Crystal record: W2Ti2S3Se5 (P3m1)

This crystal was built from W2Mo2S3Se5 (P3m1; itself made from WSe2 by substitution) by replacing Mo by Ti.

How was it computed?
PBE+D3(BJ): plane-wave DFT (VASP), gave the structure

Computing times, on virtual CPUs of a shared server
Method | k-points | One run
PBE+D3(BJ) (VASP) | 12×12×2 | 4 min on 4 CPUs
One run is the wall time to compute the 12-atom cell from scratch, at fixed geometry with those k-points, plus any analysis of its bands, orbitals and charges, which differs between methods.

The density of states is a broadened average over interpolated bands, and can be 20% or more from the value at the Fermi level itself. The formation energy's elemental references include the S8 molecule.

Where are the atoms?
The crystal is trigonal (P3m1). Its primitive cell in fractional coordinates:
a, b, c = 3.303, 3.303, 24.687 Å; α, β, γ = 90°, 90°, 120°
S 0.6667 0.3333 0.6886
S 0 0 0.9357
S 0 0 0.4415
Se 0.6667 0.3333 0.561
Se 0 0 0.808
Se 0.6667 0.3333 0.0538
Se 0 0 0.3121
Se 0.6667 0.3333 0.1897
Ti 0 0 0.6302
Ti 0.6667 0.3333 0.8769
W 0 0 0.1218
W 0.6667 0.3333 0.3806

What does the calculation predict?
Formation energy (eV/atom): PBE+D3(BJ) gives −0.881
Volume per atom (Å³): PBE+D3(BJ) gives 19.44
Density of states within 0.4 eV of E_F (states/eV per atom): PBE+D3(BJ) gives 0.27

It has no band gap in PBE+D3(BJ). The tight-binding model GFN1-xTB disagrees on the density of states within 0.4 eV of E_F, giving 0.46 states/eV per atom.